Relaxed structures: SrMgPtGe2

Biaxial strain was applied to SrMgPtGe2 in the (001) plane. Positive strain is tensile. The atoms and the rest of the lattice relaxed, so that the only stress is the imposed one.

SrMgPtGe2 (I-4m2), relaxed in BEEF-vdW (VASP):
{"group": "I-4m2", "cell": {"a": 4.343, "c": 11.303}, "sites": [["Ge", "4e", 0, 0, 0.3862], ["Mg", "2d", 0, 0.5, 0.75], ["Pt", "2c", 0, 0.5, 0.25], ["Sr", "2a", 0, 0, 0]]}

SrMgPtGe2 (I-4m2), relaxed in r2SCAN+D3(BJ)-ATM (our DFT code):
{"group": "I-4m2", "cell": {"a": 4.269, "c": 11.096}, "sites": [["Ge", "4e", 0, 0, 0.3862], ["Mg", "2d", 0, 0.5, 0.75], ["Pt", "2c", 0, 0.5, 0.25], ["Sr", "2a", 0, 0, 0]]}

SrMgPtGe2 (I-4m2), relaxed in HSE12 (our DFT code):
{"group": "I-4m2", "cell": {"a": 4.28, "c": 11.112}, "sites": [["Ge", "4e", 0, 0, 0.3868], ["Mg", "2d", 0, 0.5, 0.75], ["Pt", "2c", 0, 0.5, 0.25], ["Sr", "2a", 0, 0, 0]]}

SrMgPtGe2 (I-4m2), +0.75% biaxial strain in the (001) plane, relaxed in r2SCAN (our DFT code):
{"group": "I-4m2", "cell": {"a": 4.322, "c": 11.071}, "sites": [["Ge", "4e", 0, 0, 0.3851], ["Mg", "2d", 0, 0.5, 0.75], ["Pt", "2c", 0, 0.5, 0.25], ["Sr", "2a", 0, 0, 0]]}

SrMgPtGe2 (I-4m2), +0.75% biaxial strain in the (001) plane, relaxed in PBEsol (our DFT code):
{"group": "I-4m2", "cell": {"a": 4.288, "c": 11.028}, "sites": [["Ge", "4e", 0, 0, 0.3856], ["Mg", "2d", 0, 0.5, 0.75], ["Pt", "2c", 0, 0.5, 0.25], ["Sr", "2a", 0, 0, 0]]}

SrMgPtGe2 (I-4m2), +0.75% biaxial strain in the (001) plane, relaxed in BEEF-vdW (VASP):
{"group": "I-4m2", "cell": {"a": 4.376, "c": 11.244}, "sites": [["Ge", "4e", 0, 0, 0.3855], ["Mg", "2d", 0, 0.5, 0.75], ["Pt", "2c", 0, 0.5, 0.25], ["Sr", "2a", 0, 0, 0]]}

SrMgPtGe2 (I-4m2), +0.75% biaxial strain in the (001) plane, relaxed in r2SCAN+D3(BJ)-ATM (our DFT code):
{"group": "I-4m2", "cell": {"a": 4.301, "c": 11.036}, "sites": [["Ge", "4e", 0, 0, 0.3855], ["Mg", "2d", 0, 0.5, 0.75], ["Pt", "2c", 0, 0.5, 0.25], ["Sr", "2a", 0, 0, 0]]}

SrMgPtGe2 (I-4m2), +0.75% biaxial strain in the (001) plane, relaxed in HSE06 (our DFT code):
{"group": "I-4m2", "cell": {"a": 4.318, "c": 11.081}, "sites": [["Ge", "4e", 0, 0, 0.3859], ["Mg", "2d", 0, 0.5, 0.75], ["Pt", "2c", 0, 0.5, 0.25], ["Sr", "2a", 0, 0, 0]]}

SrMgPtGe2 (I-4m2), +0.75% biaxial strain in the (001) plane, relaxed in HSE12 (our DFT code):
{"group": "I-4m2", "cell": {"a": 4.312, "c": 11.06}, "sites": [["Ge", "4e", 0, 0, 0.3863], ["Mg", "2d", 0, 0.5, 0.75], ["Pt", "2c", 0, 0.5, 0.25], ["Sr", "2a", 0, 0, 0]]}

SrMgPtGe2 (I-4m2), +1.5% biaxial strain in the (001) plane, relaxed in r2SCAN (our DFT code):
{"group": "I-4m2", "cell": {"a": 4.354, "c": 11.006}, "sites": [["Ge", "4e", 0, 0, 0.3843], ["Mg", "2d", 0, 0.5, 0.75], ["Pt", "2c", 0, 0.5, 0.25], ["Sr", "2a", 0, 0, 0]]}

SrMgPtGe2 (I-4m2), +1.5% biaxial strain in the (001) plane, relaxed in PBEsol (our DFT code):
{"group": "I-4m2", "cell": {"a": 4.319, "c": 10.961}, "sites": [["Ge", "4e", 0, 0, 0.3848], ["Mg", "2d", 0, 0.5, 0.75], ["Pt", "2c", 0, 0.5, 0.25], ["Sr", "2a", 0, 0, 0]]}

SrMgPtGe2 (I-4m2), +1.5% biaxial strain in the (001) plane, relaxed in BEEF-vdW (VASP):
{"group": "I-4m2", "cell": {"a": 4.408, "c": 11.181}, "sites": [["Ge", "4e", 0, 0, 0.3848], ["Mg", "2d", 0, 0.5, 0.75], ["Pt", "2c", 0, 0.5, 0.25], ["Sr", "2a", 0, 0, 0]]}

SrMgPtGe2 (I-4m2), +1.5% biaxial strain in the (001) plane, relaxed in r2SCAN+D3(BJ)-ATM (our DFT code):
{"group": "I-4m2", "cell": {"a": 4.333, "c": 10.971}, "sites": [["Ge", "4e", 0, 0, 0.3847], ["Mg", "2d", 0, 0.5, 0.75], ["Pt", "2c", 0, 0.5, 0.25], ["Sr", "2a", 0, 0, 0]]}

SrMgPtGe2 (I-4m2), +1.5% biaxial strain in the (001) plane, relaxed in HSE06 (our DFT code):
{"group": "I-4m2", "cell": {"a": 4.35, "c": 11.027}, "sites": [["Ge", "4e", 0, 0, 0.3853], ["Mg", "2d", 0, 0.5, 0.75], ["Pt", "2c", 0, 0.5, 0.25], ["Sr", "2a", 0, 0, 0]]}

SrMgPtGe2 (I-4m2), +1.5% biaxial strain in the (001) plane, relaxed in HSE12 (our DFT code):
{"group": "I-4m2", "cell": {"a": 4.344, "c": 11.008}, "sites": [["Ge", "4e", 0, 0, 0.3857], ["Mg", "2d", 0, 0.5, 0.75], ["Pt", "2c", 0, 0.5, 0.25], ["Sr", "2a", 0, 0, 0]]}

SrMgPtGe2 (I-4m2), +2.25% biaxial strain in the (001) plane, relaxed in r2SCAN (our DFT code):
{"group": "I-4m2", "cell": {"a": 4.387, "c": 10.943}, "sites": [["Ge", "4e", 0, 0, 0.3835], ["Mg", "2d", 0, 0.5, 0.75], ["Pt", "2c", 0, 0.5, 0.25], ["Sr", "2a", 0, 0, 0]]}

SrMgPtGe2 (I-4m2), +2.25% biaxial strain in the (001) plane, relaxed in PBEsol (our DFT code):
{"group": "I-4m2", "cell": {"a": 4.351, "c": 10.893}, "sites": [["Ge", "4e", 0, 0, 0.384], ["Mg", "2d", 0, 0.5, 0.75], ["Pt", "2c", 0, 0.5, 0.25], ["Sr", "2a", 0, 0, 0]]}

SrMgPtGe2 (I-4m2), +2.25% biaxial strain in the (001) plane, relaxed in BEEF-vdW (VASP):
{"group": "I-4m2", "cell": {"a": 4.441, "c": 11.118}, "sites": [["Ge", "4e", 0, 0, 0.384], ["Mg", "2d", 0, 0.5, 0.75], ["Pt", "2c", 0, 0.5, 0.25], ["Sr", "2a", 0, 0, 0]]}

SrMgPtGe2 (I-4m2), +2.25% biaxial strain in the (001) plane, relaxed in r2SCAN+D3(BJ)-ATM (our DFT code):
{"group": "I-4m2", "cell": {"a": 4.365, "c": 10.907}, "sites": [["Ge", "4e", 0, 0, 0.384], ["Mg", "2d", 0, 0.5, 0.75], ["Pt", "2c", 0, 0.5, 0.25], ["Sr", "2a", 0, 0, 0]]}

SrMgPtGe2 (I-4m2), +2.25% biaxial strain in the (001) plane, relaxed in HSE06 (our DFT code):
{"group": "I-4m2", "cell": {"a": 4.382, "c": 10.966}, "sites": [["Ge", "4e", 0, 0, 0.3846], ["Mg", "2d", 0, 0.5, 0.75], ["Pt", "2c", 0, 0.5, 0.25], ["Sr", "2a", 0, 0, 0]]}

SrMgPtGe2 (I-4m2), +2.25% biaxial strain in the (001) plane, relaxed in HSE12 (our DFT code):
{"group": "I-4m2", "cell": {"a": 4.377, "c": 10.952}, "sites": [["Ge", "4e", 0, 0, 0.3851], ["Mg", "2d", 0, 0.5, 0.75], ["Pt", "2c", 0, 0.5, 0.25], ["Sr", "2a", 0, 0, 0]]}

SrMgPtGe2 (I-4m2), +2.25% biaxial strain in the (001) plane, other dimensions held, relaxed in r2SCAN (our DFT code):
{"group": "I-4m2", "cell": {"a": 4.387, "c": 11.132}, "sites": [["Ge", "4e", 0, 0, 0.3837], ["Mg", "2d", 0, 0.5, 0.75], ["Pt", "2c", 0, 0.5, 0.25], ["Sr", "2a", 0, 0, 0]]}

SrMgPtGe2 (I-4m2), +2.25% biaxial strain in the (001) plane, other dimensions held, relaxed in PBEsol (our DFT code):
{"group": "I-4m2", "cell": {"a": 4.351, "c": 11.088}, "sites": [["Ge", "4e", 0, 0, 0.3843], ["Mg", "2d", 0, 0.5, 0.75], ["Pt", "2c", 0, 0.5, 0.25], ["Sr", "2a", 0, 0, 0]]}

SrMgPtGe2 (I-4m2), +2.25% biaxial strain in the (001) plane, other dimensions held, relaxed in BEEF-vdW (VASP):
{"group": "I-4m2", "cell": {"a": 4.441, "c": 11.303}, "sites": [["Ge", "4e", 0, 0, 0.3842], ["Mg", "2d", 0, 0.5, 0.75], ["Pt", "2c", 0, 0.5, 0.25], ["Sr", "2a", 0, 0, 0]]}

SrMgPtGe2 (I-4m2), +2.25% biaxial strain in the (001) plane, other dimensions held, relaxed in r2SCAN+D3(BJ)-ATM (our DFT code):
{"group": "I-4m2", "cell": {"a": 4.365, "c": 11.095}, "sites": [["Ge", "4e", 0, 0, 0.3842], ["Mg", "2d", 0, 0.5, 0.75], ["Pt", "2c", 0, 0.5, 0.25], ["Sr", "2a", 0, 0, 0]]}

SrMgPtGe2 (I-4m2), +2.25% biaxial strain in the (001) plane, other dimensions held, relaxed in HSE06 (our DFT code):
{"group": "I-4m2", "cell": {"a": 4.382, "c": 11.134}, "sites": [["Ge", "4e", 0, 0, 0.3848], ["Mg", "2d", 0, 0.5, 0.75], ["Pt", "2c", 0, 0.5, 0.25], ["Sr", "2a", 0, 0, 0]]}

SrMgPtGe2 (I-4m2), +2.25% biaxial strain in the (001) plane, other dimensions held, relaxed in HSE12 (our DFT code):
{"group": "I-4m2", "cell": {"a": 4.377, "c": 11.112}, "sites": [["Ge", "4e", 0, 0, 0.3853], ["Mg", "2d", 0, 0.5, 0.75], ["Pt", "2c", 0, 0.5, 0.25], ["Sr", "2a", 0, 0, 0]]}
